Relaxed structures: Fe2Pd6Cu

Films of Fe2Pd6Cu with (100) faces were cut to different thicknesses. Each has the bulk's composition, and bare surfaces. Indices refer to the conventional cell of the ordered crystal (Fmmm). On the tetragonal axes of the simpler crystal in which Fe and Cu aren't told apart, (100) is of the type {110}. The in-plane lattice was held at the bulk's, and all atoms relaxed.

Fe2Pd6Cu (Fmmm), spin-polarized, relaxed in r2SCAN:
{"group": "Fmmm", "cell": {"a": 3.993, "b": 10.648, "c": 11.947}, "sites": [["Cu", "4a", 0, 0, 0], ["Fe", "8i", 0, 0, 0.3408], ["Pd", "8h", 0, 0.1593, 0.5], ["Pd", "16m", 0, 0.1535, 0.1688]]}

The (100) surface of Fe2Pd6Cu (Fmmm), 3.9 Å film, spin-polarized, relaxed in PBEsol:
18
Lattice="7.9749 -0.0001 0 -0.5305 7.9572 0 0 0 14.9423" pbc="T T F"
Pd 1.135 1.213 6.547
Pd 3.957 1.378 6.501
Pd 6.333 3.917 6.501
Pd 1.112 4.04 6.501
Cu 3.722 3.979 6.487
Pd 3.487 6.579 6.501
Pd 6.31 6.744 6.547
Fe 6.536 1.346 6.677
Fe 0.908 6.611 6.677
Fe 5.161 2.633 8.265
Fe 2.284 5.324 8.265
Pd 5.364 0.062 8.441
Pd 7.74 2.601 8.441
Pd 2.587 2.765 8.396
Pd 4.857 5.192 8.396
Pd -0.295 5.357 8.441
Pd 2.08 7.895 8.441
Cu 0 0 8.455

The (100) surface of Fe2Pd6Cu (Fmmm), 3.9 Å film, spin-polarized, relaxed in r2SCAN:
18
Lattice="7.9991 -0.1945 0 -0.726 7.9685 0 0 0 14.9423" pbc="T T F"
Cu 3.637 3.887 6.398
Pd 1.071 1.145 6.549
Pd 3.927 1.291 6.472
Pd 6.246 3.77 6.472
Pd 1.027 4.004 6.472
Pd 3.346 6.482 6.472
Pd 6.202 6.629 6.549
Fe 6.497 1.21 6.654
Fe 0.776 6.564 6.654
Fe 5.138 2.482 8.288
Fe 2.135 5.292 8.288
Pd 2.565 2.742 8.394
Pd 4.708 5.032 8.394
Pd 5.39 -0.077 8.471
Cu 0 0 8.545
Pd 7.709 2.401 8.471
Pd -0.436 5.373 8.471
Pd 1.883 7.851 8.471

The (100) surface of Fe2Pd6Cu (Fmmm), 5.8 Å film, spin-polarized, relaxed in PBEsol:
27
Lattice="7.9749 -0.0001 0 -0.5305 7.9572 0 0 0 16.8845" pbc="T T F"
Pd 1.102 1.178 6.487
Pd 3.989 1.41 6.509
Pd 6.303 3.883 6.509
Pd 1.141 4.074 6.509
Pd 3.456 6.548 6.509
Pd 6.342 6.779 6.487
Fe 6.514 1.367 6.64
Cu 3.722 3.979 6.612
Fe 0.93 6.591 6.64
Cu 0 0 8.442
Pd 5.362 0.044 8.442
Pd 7.757 2.604 8.442
Pd 2.502 2.674 8.442
Fe 5.123 2.668 8.442
Fe 2.321 5.289 8.442
Pd 4.943 5.283 8.442
Pd -0.312 5.353 8.442
Pd 2.083 7.913 8.442
Fe 6.514 1.367 10.245
Fe 0.93 6.591 10.245
Cu 3.722 3.979 10.272
Pd 1.102 1.178 10.397
Pd 3.989 1.41 10.375
Pd 6.303 3.883 10.375
Pd 1.141 4.074 10.375
Pd 3.456 6.548 10.375
Pd 6.342 6.779 10.397

The (100) surface of Fe2Pd6Cu (Fmmm), 5.8 Å film, spin-polarized, relaxed in r2SCAN:
27
Lattice="7.9991 -0.1945 0 -0.726 7.9685 0 0 0 16.8845" pbc="T T F"
Fe 6.578 1.135 6.518
Pd 1.106 1.183 6.454
Pd 4.033 1.329 6.472
Pd 6.215 3.661 6.472
Cu 3.637 3.887 6.498
Pd 1.058 4.112 6.472
Pd 3.24 6.445 6.472
Fe 0.695 6.639 6.518
Pd 6.167 6.591 6.454
Cu 0 0 8.442
Pd 5.395 -0.033 8.442
Pd 7.665 2.393 8.442
Pd 2.453 2.622 8.442
Fe 5.001 2.61 8.442
Fe 2.272 5.164 8.442
Pd 4.82 5.151 8.442
Pd -0.392 5.381 8.442
Pd 1.878 7.807 8.442
Fe 6.578 1.135 10.366
Pd 1.106 1.183 10.43
Pd 4.033 1.329 10.412
Pd 6.215 3.661 10.412
Cu 3.637 3.887 10.386
Pd 1.058 4.112 10.412
Pd 3.24 6.445 10.412
Fe 0.695 6.639 10.366
Pd 6.167 6.591 10.43

The (100) surface of Fe2Pd6Cu (Fmmm), 7.8 Å film, spin-polarized, relaxed in PBEsol:
36
Lattice="7.9749 -0.0001 0 -0.5305 7.9572 0 0 0 18.8268" pbc="T T F"
Pd 1.071 1.145 6.529
Pd 3.952 1.387 6.504
Pd 6.324 3.921 6.504
Pd 1.121 4.036 6.504
Pd 3.492 6.57 6.504
Pd 6.374 6.812 6.529
Fe 6.482 1.396 6.639
Cu 3.722 3.979 6.568
Fe 0.962 6.561 6.639
Pd 2.507 2.68 8.401
Fe 5.12 2.671 8.386
Fe 2.324 5.287 8.386
Pd 4.937 5.277 8.401
Pd 5.377 0.074 8.454
Pd 7.728 2.587 8.454
Pd -0.283 5.37 8.454
Pd 2.067 7.883 8.454
Cu 0 0 8.552
Cu 3.722 3.979 10.275
Pd 1.215 1.299 10.425
Fe 6.577 1.308 10.441
Pd 3.969 1.392 10.373
Pd 6.32 3.904 10.373
Pd 1.125 4.053 10.373
Fe 0.868 6.649 10.441
Pd 3.475 6.565 10.373
Pd 6.229 6.658 10.425
Fe 5.215 2.582 12.187
Fe 2.229 5.375 12.187
Cu 0 0 12.259
Pd 5.373 0.057 12.323
Pd 7.745 2.592 12.323
Pd 2.651 2.834 12.297
Pd 4.793 5.123 12.297
Pd -0.3 5.365 12.323
Pd 2.071 7.9 12.323

The (100) surface of Fe2Pd6Cu (Fmmm), 7.8 Å film, spin-polarized, relaxed in r2SCAN:
36
Lattice="7.9991 -0.1945 0 -0.726 7.9685 0 0 0 18.8268" pbc="T T F"
Pd 3.913 1.294 6.436
Pd 6.242 3.783 6.436
Pd 1.031 3.991 6.436
Pd 3.36 6.48 6.436
Pd 1.022 1.092 6.48
Cu 3.637 3.887 6.458
Pd 6.251 6.682 6.48
Fe 6.445 1.259 6.553
Fe 0.828 6.515 6.553
Fe 5.061 2.555 8.332
Fe 2.213 5.219 8.332
Pd 5.407 -0.041 8.446
Pd 7.673 2.381 8.446
Pd 2.455 2.624 8.366
Pd 4.818 5.15 8.366
Pd -0.4 5.393 8.446
Pd 1.866 7.815 8.446
Cu 0 0 8.553
Cu 3.637 3.887 10.274
Pd 3.962 1.311 10.381
Pd 6.228 3.733 10.381
Pd 1.045 4.041 10.381
Pd 3.311 6.463 10.381
Fe 6.575 1.138 10.495
Pd 1.182 1.263 10.461
Pd 6.091 6.511 10.461
Fe 0.698 6.636 10.495
Fe 5.191 2.433 12.274
Pd 2.615 2.795 12.347
Pd 4.659 4.979 12.347
Fe 2.083 5.341 12.274
Pd 5.393 -0.091 12.391
Cu 0 0 12.368
Pd 7.722 2.399 12.391
Pd -0.449 5.375 12.391
Pd 1.88 7.865 12.391
